Relaxed structures: MnCo2Ge

The amount of Al in MnCo2Ge was varied, by putting it in place of one Mn atom in cells of 32 and 16 atoms. In each cell the atoms and the lattice relaxed.

MnCo2Ge (Fm-3m), spin-polarized, relaxed in WC (Quantum ESPRESSO):
{"group": "Fm-3m", "cell": {"a": 5.66}, "sites": [["Co", "8c", 0.25, 0.25, 0.25], ["Ge", "4b", 0, 0, 0.5], ["Mn", "4a", 0, 0, 0]]}

Al substituting for Mn in MnCo2Ge (Fm-3m), 12.5% Al, spin-polarized, relaxed in r2SCAN (our DFT code):
{"group": "Fm-3m", "cell": {"a": 11.372}, "sites": [["Al", "4a", 0, 0, 0], ["Co", "32f", 0.1244, 0.1244, 0.1244], ["Co", "32f", 0.1253, 0.1253, 0.3747], ["Ge", "8c", 0.25, 0.25, 0.25], ["Ge", "24e", 0, 0, 0.2511], ["Mn", "4b", 0, 0, 0.5], ["Mn", "24d", 0, 0.25, 0.25]]}

Al substituting for Mn in MnCo2Ge (Fm-3m), 12.5% Al, spin-polarized, relaxed in PBEsol (our DFT code):
{"group": "Fm-3m", "cell": {"a": 11.311}, "sites": [["Al", "4a", 0, 0, 0], ["Co", "32f", 0.1245, 0.1245, 0.1245], ["Co", "32f", 0.1253, 0.1253, 0.3747], ["Ge", "8c", 0.25, 0.25, 0.25], ["Ge", "24e", 0, 0, 0.2517], ["Mn", "4b", 0, 0, 0.5], ["Mn", "24d", 0, 0.25, 0.25]]}

Al substituting for Mn in MnCo2Ge (Fm-3m), 25% Al, spin-polarized, relaxed in r2SCAN (our DFT code):
{"group": "Pm-3m", "cell": {"a": 5.686}, "sites": [["Al", "1a", 0, 0, 0], ["Co", "8g", 0.2491, 0.2491, 0.2491], ["Ge", "1b", 0.5, 0.5, 0.5], ["Ge", "3d", 0, 0, 0.5], ["Mn", "3c", 0, 0.5, 0.5]]}

Al substituting for Mn in MnCo2Ge (Fm-3m), 25% Al, spin-polarized, relaxed in PBEsol (our DFT code):
{"group": "Pm-3m", "cell": {"a": 5.657}, "sites": [["Al", "1a", 0, 0, 0], ["Co", "8g", 0.2495, 0.2495, 0.2495], ["Ge", "1b", 0.5, 0.5, 0.5], ["Ge", "3d", 0, 0, 0.5], ["Mn", "3c", 0, 0.5, 0.5]]}

Al substituting for Mn in MnCo2Ge (Fm-3m), 25% Al, spin-polarized, relaxed in WC (Quantum ESPRESSO):
{"group": "Pm-3m", "cell": {"a": 5.665}, "sites": [["Al", "1a", 0, 0, 0], ["Co", "8g", 0.2493, 0.2493, 0.2493], ["Ge", "1b", 0.5, 0.5, 0.5], ["Ge", "3d", 0, 0, 0.5], ["Mn", "3c", 0, 0.5, 0.5]]}
